Relaxed structures: ZrRu2Sn

One point defect at a time was put into ZrRu2Sn: Sn-on-Zr antisite; Zr-on-Ru antisite; O interstitial. The perfect cell has 32 atoms. Its lattice was held, and the atoms relaxed.

ZrRu2Sn (P4/mmm), relaxed in r2SCAN+rVV10:
{"group": "P4/mmm", "cell": {"a": 4.466, "c": 3.309}, "sites": [["Ru", "2e", 0, 0.5, 0.5], ["Sn", "1c", 0.5, 0.5, 0], ["Zr", "1a", 0, 0, 0]]}

A neutral Sn-on-Zr antisite in ZrRu2Sn (P4/mmm), 32-atom cell, relaxed in r2SCAN:
{"group": "I4/mmm", "cell": {"a": 8.957, "c": 13.28}, "sites": [["Ru", "16n", 0, 0.249, 0.3743], ["Ru", "16n", 0, 0.2517, 0.123], ["Sn", "2a", 0, 0, 0], ["Sn", "8f", 0.25, 0.25, 0.25], ["Sn", "8h", 0.2475, 0.2475, 0.5], ["Zr", "2b", 0, 0, 0.5], ["Zr", "4c", 0, 0.5, 0], ["Zr", "4d", 0, 0.5, 0.25], ["Zr", "4e", 0, 0, 0.2466]]}

A neutral Sn-on-Zr antisite in ZrRu2Sn (P4/mmm), 32-atom cell, relaxed in PBEsol:
{"group": "I4/mmm", "cell": {"a": 8.886, "c": 13.254}, "sites": [["Ru", "16n", 0, 0.2489, 0.3742], ["Ru", "16n", 0, 0.2519, 0.1228], ["Sn", "2a", 0, 0, 0], ["Sn", "8f", 0.25, 0.25, 0.25], ["Sn", "8h", 0.2472, 0.2472, 0.5], ["Zr", "2b", 0, 0, 0.5], ["Zr", "4c", 0, 0.5, 0], ["Zr", "4d", 0, 0.5, 0.25], ["Zr", "4e", 0, 0, 0.2468]]}

A neutral Sn-on-Zr antisite in ZrRu2Sn (P4/mmm), 32-atom cell, relaxed in r2SCAN+rVV10:
{"group": "I4/mmm", "cell": {"a": 8.932, "c": 13.237}, "sites": [["Ru", "16n", 0, 0.249, 0.3743], ["Ru", "16n", 0, 0.2517, 0.123], ["Sn", "2a", 0, 0, 0], ["Sn", "8f", 0.25, 0.25, 0.25], ["Sn", "8h", 0.2476, 0.2476, 0.5], ["Zr", "2b", 0, 0, 0.5], ["Zr", "4c", 0, 0.5, 0], ["Zr", "4d", 0, 0.5, 0.25], ["Zr", "4e", 0, 0, 0.2466]]}

A neutral Zr-on-Ru antisite in ZrRu2Sn (P4/mmm), 32-atom cell, spin-polarized, relaxed in r2SCAN:
{"group": "Immm", "cell": {"a": 8.957, "b": 8.957, "c": 13.28}, "sites": [["Ru", "2a", 0, 0, 0], ["Ru", "2b", 0, 0.5, 0.5], ["Ru", "2c", 0, 0, 0.5], ["Ru", "4i", 0, 0, 0.2499], ["Ru", "4j", 0, 0.5, 0.2528], ["Ru", "8k", 0.25, 0.25, 0.25], ["Ru", "8n", 0.2465, 0.252, 0], ["Sn", "8m", 0.2459, 0, 0.3697], ["Sn", "8m", 0.2477, 0.5, 0.3767], ["Zr", "2d", 0, 0.5, 0], ["Zr", "8l", 0, 0.2437, 0.1293], ["Zr", "8l", 0, 0.2511, 0.3766]]}

A neutral Zr-on-Ru antisite in ZrRu2Sn (P4/mmm), 32-atom cell, spin-polarized, relaxed in PBEsol:
{"group": "Immm", "cell": {"a": 8.886, "b": 8.886, "c": 13.254}, "sites": [["Ru", "2a", 0, 0, 0], ["Ru", "2b", 0, 0.5, 0.5], ["Ru", "2c", 0, 0, 0.5], ["Ru", "4i", 0, 0, 0.2494], ["Ru", "4j", 0, 0.5, 0.2528], ["Ru", "8k", 0.25, 0.25, 0.25], ["Ru", "8n", 0.2467, 0.252, 0], ["Sn", "8m", 0.2461, 0, 0.3701], ["Sn", "8m", 0.2478, 0.5, 0.3767], ["Zr", "2d", 0, 0.5, 0], ["Zr", "8l", 0, 0.2443, 0.1291], ["Zr", "8l", 0, 0.2509, 0.3764]]}

A neutral Zr-on-Ru antisite in ZrRu2Sn (P4/mmm), 32-atom cell, spin-polarized, relaxed in r2SCAN+rVV10:
{"group": "Immm", "cell": {"a": 8.932, "b": 8.932, "c": 13.237}, "sites": [["Ru", "2a", 0, 0, 0], ["Ru", "2b", 0, 0.5, 0.5], ["Ru", "2d", 0, 0.5, 0], ["Ru", "4i", 0, 0, 0.2472], ["Ru", "4j", 0, 0.5, 0.2501], ["Ru", "8k", 0.25, 0.25, 0.25], ["Ru", "8n", 0.2466, 0.248, 0.5], ["Sn", "8m", 0.2459, 0.5, 0.1302], ["Sn", "8m", 0.2478, 0, 0.1233], ["Zr", "2c", 0, 0, 0.5], ["Zr", "8l", 0, 0.2489, 0.1235], ["Zr", "8l", 0, 0.2561, 0.3707]]}

A neutral O interstitial in ZrRu2Sn (P4/mmm), 32-atom cell, relaxed in r2SCAN:
{"group": "Fmm2", "cell": {"a": 12.667, "b": 13.28, "c": 12.667}, "sites": [["O", "4a", 0, 0, 0.2171], ["Ru", "8d", 0.12, 0, 0.753], ["Ru", "8d", 0.1231, 0, 0.5007], ["Ru", "8d", 0.129, 0, 0.0011], ["Ru", "8d", 0.1507, 0, 0.254], ["Ru", "16e", 0.1243, 0.2472, 0.2537], ["Ru", "16e", 0.1255, 0.2494, 0.004], ["Sn", "8c", 0, 0.1248, 0.878], ["Sn", "8c", 0, 0.1297, 0.3839], ["Sn", "16e", 0.2462, 0.1265, 0.6271], ["Zr", "8c", 0, 0.1247, 0.6299], ["Zr", "8c", 0, 0.1252, 0.1257], ["Zr", "16e", 0.2477, 0.1251, 0.8775]]}

A neutral O interstitial in ZrRu2Sn (P4/mmm), 32-atom cell, relaxed in PBEsol:
{"group": "Fmm2", "cell": {"a": 12.566, "b": 13.254, "c": 12.566}, "sites": [["O", "4a", 0, 0, 0.2167], ["Ru", "8d", 0.12, 0, 0.7531], ["Ru", "8d", 0.1233, 0, 0.5008], ["Ru", "8d", 0.1292, 0, 0.001], ["Ru", "8d", 0.1507, 0, 0.2543], ["Ru", "16e", 0.1243, 0.2471, 0.2537], ["Ru", "16e", 0.1255, 0.2495, 0.0039], ["Sn", "8c", 0, 0.125, 0.878], ["Sn", "8c", 0, 0.129, 0.3835], ["Sn", "16e", 0.2462, 0.1265, 0.6272], ["Zr", "8c", 0, 0.1247, 0.6299], ["Zr", "8c", 0, 0.1254, 0.1256], ["Zr", "16e", 0.2475, 0.1253, 0.8777]]}

A neutral O interstitial in ZrRu2Sn (P4/mmm), 32-atom cell, relaxed in r2SCAN+rVV10:
{"group": "Fmm2", "cell": {"a": 12.631, "b": 13.237, "c": 12.631}, "sites": [["O", "4a", 0, 0, 0.2176], ["Ru", "8d", 0.12, 0, 0.753], ["Ru", "8d", 0.1232, 0, 0.5008], ["Ru", "8d", 0.1289, 0, 0.0013], ["Ru", "8d", 0.1508, 0, 0.2542], ["Ru", "16e", 0.1243, 0.2472, 0.2537], ["Ru", "16e", 0.1255, 0.2495, 0.0039], ["Sn", "8c", 0, 0.1248, 0.8779], ["Sn", "8c", 0, 0.1294, 0.3836], ["Sn", "16e", 0.2462, 0.1265, 0.6271], ["Zr", "8c", 0, 0.1248, 0.6299], ["Zr", "8c", 0, 0.1252, 0.1257], ["Zr", "16e", 0.2476, 0.1252, 0.8776]]}
